Monoclinic VTi2ZrN4 from first principles

This crystal was modelled from CrTi2ZrN4 (P2/m; itself made from TiN by substitution) by replacing Cr by V.

We optimised the atoms and lattice with plane-wave PBEsol in VASP, keeping the symmetry. For comparison we relaxed it with the machine-learned potential PET-OMat-S.

Computing times, on virtual CPUs of a shared server
Method | k-points | One run
PBEsol (VASP) | 8×13×8 | 4 min on 8 CPUs
PET-OMat-S | n/a | under 1 s on 1 CPU
One run is the wall time to compute the 8-atom cell from scratch, at fixed geometry with those k-points, plus any analysis of its bands, orbitals and charges, which differs between methods.

The density of states is a broadened average over interpolated bands, and can be 20% or more from the value at the Fermi level itself. The spins were started parallel, and another order may lie lower.

{"space_group": "P2/m (No. 10)", "abc_angstrom": [5.21, 3.029, 5.264], "angles": [90, 109.56, 90], "sites": [["N", "2m", 0.2427, 0, 0.756], ["N", "2n", 0.2376, 0.5, 0.2364], ["Ti", "1a", 0, 0, 0], ["Ti", "1e", 0.5, 0.5, 0], ["V", "1f", 0, 0.5, 0.5], ["Zr", "1g", 0.5, 0, 0.5]]}

Property | PBEsol | PET-OMat-S
Formation energy (eV/atom) | −1.710 | −1.548
Spin moment per atom (μB) | 0.07 | n/a
Volume per atom (Å³) | 9.79 | 10.11
Bulk modulus (GPa) | n/a | 252
Density of states at E_F (states/eV per atom) | 0.45 | n/a

It has no band gap in PBEsol, and the states at the Fermi level are mainly V d and Ti d.

At 0 K, PET-OMat-S finds it unstable, with imaginary vibration at the zone centre (down to 44i cm⁻¹).